Relaxed structures: ScIrCoGa

In ScIrCoGa, one Sc atom in 8 was replaced by Zr, Nb or La. All runs used one cell of 32 atoms, in which the atoms and the lattice relaxed.

ScIrCoGa (F-43m), relaxed in r2SCAN+rVV10:
{"group": "F-43m", "cell": {"a": 6.07}, "sites": [["Co", "4d", 0.25, 0.25, 0.75], ["Ga", "4b", 0, 0, 0.5], ["Ir", "4c", 0.25, 0.25, 0.25], ["Sc", "4a", 0, 0, 0]]}

ScIrCoGa (F-43m), relaxed in HSE06:
{"group": "F-43m", "cell": {"a": 6.087}, "sites": [["Co", "4d", 0.25, 0.25, 0.75], ["Ga", "4b", 0, 0, 0.5], ["Ir", "4c", 0.25, 0.25, 0.25], ["Sc", "4a", 0, 0, 0]]}

Zr substituting for Sc in ScIrCoGa (F-43m), 1 in 8, spin-polarized, relaxed in r2SCAN:
{"group": "F-43m", "cell": {"a": 12.265}, "sites": [["Co", "16e", 0.1254, 0.1254, 0.1254], ["Co", "16e", 0.1254, 0.1254, 0.6254], ["Ga", "4c", 0.25, 0.25, 0.25], ["Ga", "4d", 0.25, 0.25, 0.75], ["Ga", "24f", 0, 0, 0.2517], ["Ir", "16e", 0.1251, 0.1251, 0.3749], ["Ir", "16e", 0.1253, 0.1253, 0.8747], ["Sc", "4b", 0, 0, 0.5], ["Sc", "24g", 0.0001, 0.25, 0.25], ["Zr", "4a", 0, 0, 0]]}

Zr substituting for Sc in ScIrCoGa (F-43m), 1 in 8, spin-polarized, relaxed in PBEsol:
{"group": "F-43m", "cell": {"a": 12.144}, "sites": [["Co", "16e", 0.1251, 0.1251, 0.1251], ["Co", "16e", 0.1254, 0.1254, 0.6254], ["Ga", "4c", 0.25, 0.25, 0.25], ["Ga", "4d", 0.25, 0.25, 0.75], ["Ga", "24f", 0, 0, 0.2516], ["Ir", "16e", 0.1251, 0.1251, 0.3749], ["Ir", "16e", 0.1255, 0.1255, 0.8745], ["Sc", "4b", 0, 0, 0.5], ["Sc", "24g", 0.0001, 0.25, 0.25], ["Zr", "4a", 0, 0, 0]]}

Zr substituting for Sc in ScIrCoGa (F-43m), 1 in 8, spin-polarized, relaxed in r2SCAN+rVV10:
{"group": "F-43m", "cell": {"a": 12.221}, "sites": [["Co", "16e", 0.1254, 0.1254, 0.1254], ["Co", "16e", 0.1254, 0.1254, 0.6254], ["Ga", "4c", 0.25, 0.25, 0.25], ["Ga", "4d", 0.25, 0.25, 0.75], ["Ga", "24f", 0, 0, 0.2517], ["Ir", "16e", 0.1251, 0.1251, 0.3749], ["Ir", "16e", 0.1253, 0.1253, 0.8747], ["Sc", "4b", 0, 0, 0.5], ["Sc", "24g", 0.0001, 0.25, 0.25], ["Zr", "4a", 0, 0, 0]]}

Nb substituting for Sc in ScIrCoGa (F-43m), 1 in 8, spin-polarized, relaxed in r2SCAN:
{"group": "F-43m", "cell": {"a": 12.242}, "sites": [["Co", "16e", 0.123, 0.123, 0.123], ["Co", "16e", 0.1258, 0.1258, 0.6258], ["Ga", "4c", 0.25, 0.25, 0.25], ["Ga", "4d", 0.25, 0.25, 0.75], ["Ga", "24f", 0, 0, 0.252], ["Ir", "16e", 0.1227, 0.1227, 0.8773], ["Ir", "16e", 0.1251, 0.1251, 0.3749], ["Nb", "4a", 0, 0, 0], ["Sc", "4b", 0, 0, 0.5], ["Sc", "24g", 0.0002, 0.25, 0.75]]}

Nb substituting for Sc in ScIrCoGa (F-43m), 1 in 8, spin-polarized, relaxed in PBEsol:
{"group": "F-43m", "cell": {"a": 12.126}, "sites": [["Co", "16e", 0.1226, 0.1226, 0.1226], ["Co", "16e", 0.1258, 0.1258, 0.6258], ["Ga", "4c", 0.25, 0.25, 0.25], ["Ga", "4d", 0.25, 0.25, 0.75], ["Ga", "24f", 0, 0, 0.252], ["Ir", "16e", 0.1232, 0.1232, 0.8768], ["Ir", "16e", 0.1252, 0.1252, 0.3748], ["Nb", "4a", 0, 0, 0], ["Sc", "4b", 0, 0, 0.5], ["Sc", "24g", 0.0003, 0.25, 0.75]]}

Nb substituting for Sc in ScIrCoGa (F-43m), 1 in 8, spin-polarized, relaxed in r2SCAN+rVV10:
{"group": "F-43m", "cell": {"a": 12.198}, "sites": [["Co", "16e", 0.1231, 0.1231, 0.1231], ["Co", "16e", 0.1258, 0.1258, 0.6258], ["Ga", "4c", 0.25, 0.25, 0.25], ["Ga", "4d", 0.25, 0.25, 0.75], ["Ga", "24f", 0, 0, 0.252], ["Ir", "16e", 0.1229, 0.1229, 0.8771], ["Ir", "16e", 0.1251, 0.1251, 0.3749], ["Nb", "4a", 0, 0, 0], ["Sc", "4b", 0, 0, 0.5], ["Sc", "24g", 0.0002, 0.25, 0.75]]}

La substituting for Sc in ScIrCoGa (F-43m), 1 in 8, relaxed in r2SCAN:
{"group": "F-43m", "cell": {"a": 12.303}, "sites": [["Co", "16e", 0.1249, 0.1249, 0.6249], ["Co", "16e", 0.1296, 0.1296, 0.1296], ["Ga", "4c", 0.25, 0.25, 0.25], ["Ga", "4d", 0.25, 0.25, 0.75], ["Ga", "24f", 0, 0, 0.2557], ["Ir", "16e", 0.1251, 0.1251, 0.3749], ["Ir", "16e", 0.1302, 0.1302, 0.8698], ["La", "4a", 0, 0, 0], ["Sc", "4b", 0, 0, 0.5], ["Sc", "24g", 0.0009, 0.25, 0.25]]}

La substituting for Sc in ScIrCoGa (F-43m), 1 in 8, relaxed in PBEsol:
{"group": "F-43m", "cell": {"a": 12.229}, "sites": [["Co", "16e", 0.1248, 0.1248, 0.6248], ["Co", "16e", 0.129, 0.129, 0.129], ["Ga", "4c", 0.25, 0.25, 0.25], ["Ga", "4d", 0.25, 0.25, 0.75], ["Ga", "24f", 0, 0, 0.2552], ["Ir", "16e", 0.125, 0.125, 0.375], ["Ir", "16e", 0.1298, 0.1298, 0.8702], ["La", "4a", 0, 0, 0], ["Sc", "4b", 0, 0, 0.5], ["Sc", "24g", 0.0009, 0.25, 0.25]]}

La substituting for Sc in ScIrCoGa (F-43m), 1 in 8, relaxed in r2SCAN+rVV10:
{"group": "F-43m", "cell": {"a": 12.261}, "sites": [["Co", "16e", 0.1249, 0.1249, 0.6249], ["Co", "16e", 0.1295, 0.1295, 0.1295], ["Ga", "4c", 0.25, 0.25, 0.25], ["Ga", "4d", 0.25, 0.25, 0.75], ["Ga", "24f", 0, 0, 0.2555], ["Ir", "16e", 0.1251, 0.1251, 0.3749], ["Ir", "16e", 0.1301, 0.1301, 0.8699], ["La", "4a", 0, 0, 0], ["Sc", "4b", 0, 0, 0.5], ["Sc", "24g", 0.0009, 0.25, 0.25]]}

La substituting for Sc in ScIrCoGa (F-43m), 1 in 8, relaxed in HSE06:
{"group": "F-43m", "cell": {"a": 12.298}, "sites": [["Co", "16e", 0.1252, 0.1252, 0.6252], ["Co", "16e", 0.1298, 0.1298, 0.1298], ["Ga", "4c", 0.25, 0.25, 0.25], ["Ga", "4d", 0.25, 0.25, 0.75], ["Ga", "24f", 0, 0, 0.2552], ["Ir", "16e", 0.1252, 0.1252, 0.3748], ["Ir", "16e", 0.1302, 0.1302, 0.8698], ["La", "4a", 0, 0, 0], ["Sc", "4b", 0, 0, 0.5], ["Sc", "24g", 0.0008, 0.25, 0.25]]}
